Cs2PbCl6 (P-3m1)

The starting structure is a calculated one from the Alexandria database (agm002262486).

How was it computed?
HSE06: hybrid DFT (VASP), gave the structure
r2SCAN: meta-GGA DFT (VASP), relaxed for itself
SevenNet-l3i5: machine-learned potential, relaxed for itself
r2SCAN+D3(BJ): meta-GGA DFT (VASP), at the HSE06 geometry

Computing times, on virtual CPUs of a shared Intel Xeon server
Method | k-points | One run
HSE06 (VASP) | 3×3×3 | 4.8 min on 6 CPUs
r2SCAN (VASP) | 4×4×4 | 3.2 min on 1 CPU
r2SCAN+D3(BJ) (VASP) | 4×4×4 | 4.4 min on 1 CPU
OFR2 (VASP) | 4×4×4 | 2.2 min on 1 CPU
SevenNet-l3i5 | n/a | under 1 s on 1 CPU
One run is the wall time to compute the 9-atom cell from scratch, at fixed geometry with those k-points, plus any analysis of its bands, orbitals and charges, which differs between methods. Semilocal runs correct the energies, forces and stresses of HSE06 (VASP) for a coarse k-mesh, and a single run's time leaves them out.

Spin-orbit coupling is left out of the properties listed below, though the crystal holds Pb. The HSE06 k-mesh is coarse, which can put its gap about 0.05 eV off.

What does the calculation predict?
Property | HSE06 | r2SCAN | SevenNet-l3i5 | r2SCAN+D3(BJ)
Band gap (eV) | 2.77 | 1.71 | n/a | 1.92
Formation energy (eV/atom) | −1.398 | −1.576 | −1.372 | n/a
Volume per atom (Å³) | 33.97 | 32.16 | 38.04 | n/a
Harmonic-mean electron mass (m_e) | n/a | 0.728 | n/a | 0.793
Highest TO phonon at Γ (cm⁻¹) | n/a | n/a | 257 | n/a

In HSE06 the gap is nearly direct; the conduction edge is mainly Cl p and Pb s.

What has been measured?
A sample of this composition has been made, with a cell that fits Fm-3m (quoted by Ghebouli et al., 2024).

What is known of its stability?
At 0 K, PBEsol in the program VASP finds no imaginary vibration at the zone centre, though SevenNet-l3i5 finds almost no stiffness against one strain.

Where are the atoms?
The crystal is trigonal (P-3m1). Its primitive cell in extended XYZ format, in Å:
9
Lattice="7.4495 0 0 -3.7247 6.4514 0 0 0 6.3606" pbc="T T T"
Cl -1.909 5.403 4.939
Cl 5.634 1.048 1.421
Cl 0 2.097 4.939
Cl 3.725 4.355 1.421
Cl 1.909 5.403 4.939
Cl 1.816 1.048 1.421
Cs 0 4.301 1.592
Cs 3.725 2.15 4.769
Pb 0 0 0